Magnetic moments of LiZnNiF6 (P-31c)

The starting structure is that of LiCdCoF6 (P-31c), with Co replaced by Ni, and Cd replaced by Zn.

VASP relaxed the atoms and the lattice in PBE+U, with PBE PAW potentials (Li_sv, F, Ni_pv, Zn), a 520 eV cutoff, Gaussian smearing of 0.05 eV, U = 6.2 eV on Ni d and 5×5×3 k-points along the computed cell's own vectors. r2SCAN was run once at that geometry, with no U, from the same starting spins. The spins are collinear and spin–orbit coupling is left out, so no moment has an orbital part. An atom's moment is the part within a sphere round it, so the atoms' moments needn't add up to the cell's. In a test, such moments on V to Ni lay typically 0.2 to 0.4 μB from measured ordered moments. In a test, a search of spin orders like the one below ended with antiparallel spins for three in four known antiferromagnets, and with parallel ones for seven in eight ferromagnets.

Computing times, on virtual CPUs of a shared server
Method | k-points | Work | Runs | Total CPU time
PBE+U (VASP) | 5×5×3 | 1 cell of 18 atoms, relaxed | 8 | 1.7 h
r2SCAN (VASP) | 5×5×3 | 1 cell of 18 atoms, fixed geometry | 1 | 28 min
A total includes any relaxation, mostly from another method's geometry, and further runs for band edges, spin states, other properties or references, whose cells and meshes can differ.

The PBE+U formation energy is against the pure elements, each relaxed by the same method but with no U on Ni. It includes the fitted corrections of Wang et al. (2021) that the Materials Project uses: −0.462 eV for each F and −2.541 eV for each Ni. In a test on known compounds, such values lay typically 0.05 eV per atom from measured enthalpies, and over 0.18 in one case of ten. It doesn't show whether the crystal is stable against other compounds.

Property | Method and value
Net spin moment of the 18-atom cell | PBE+U gives 0.00 μB, r2SCAN gives 0.00 μB
Formation energy | PBE+U gives −2.436 eV/atom
Volume | PBE+U gives 10.89 Å³ per atom

In PBE+U the state given has antiparallel spins that cancel, and a gap at the computed k-points. Its spins started with sizes of 1 μB on Ni. The crystal was first relaxed from a start with parallel spins, and one other pattern of signs was then tried at that geometry. That lay 3 meV per atom of Ni below the first state, so it was relaxed in its turn and is the one given. The first had parallel spins, with a net moment of 6.00 μB for this cell. So small a difference leaves the true order open. The relaxation kept the symmetry of the atoms and their starting spins. Any distortions of under 0.02 Å were then averaged out. r2SCAN reached another spin state than PBE+U did.

The crystal is trigonal (P-31c). Its 18-atom cell in JSON:
{"lattice_angstrom": [[5.0196, 0.0, 0.0], [-2.5098, 4.3471, 0.0], [0.0, 0.0, 8.9808]], "species": ["Li", "Li", "F", "F", "F", "F", "F", "F", "F", "F", "F", "F", "F", "F", "Ni", "Ni", "Zn", "Zn"], "fractional": [[0.3333, 0.6667, 0.25], [0.6667, 0.3333, 0.75], [0.985, 0.6513, 0.3682], [0.6663, 0.015, 0.3682], [0.015, 0.3487, 0.6318], [0.6513, 0.985, 0.8682], [0.3337, 0.3487, 0.8682], [0.6513, 0.6663, 0.6318], [0.3487, 0.015, 0.1318], [0.985, 0.3337, 0.1318], [0.015, 0.6663, 0.8682], [0.3337, 0.985, 0.6318], [0.3487, 0.3337, 0.3682], [0.6663, 0.6513, 0.1318], [0.6667, 0.3333, 0.25], [0.3333, 0.6667, 0.75], [0.0, 0.0, 0.0], [0.0, 0.0, 0.5]]}

Spin moments in μB, in the same order of atoms:
PBE+U: 0.00 0.00 0.10 0.10 −0.10 −0.10 −0.10 −0.10 0.10 0.10 −0.10 −0.10 0.10 0.10 2.32 −2.32 0.00 0.00
r2SCAN: 0.00 0.00 0.00 0.00 0.00 0.00 0.00 0.00 0.00 0.00 0.00 0.00 0.00 0.00 1.04 −1.04 0.00 0.00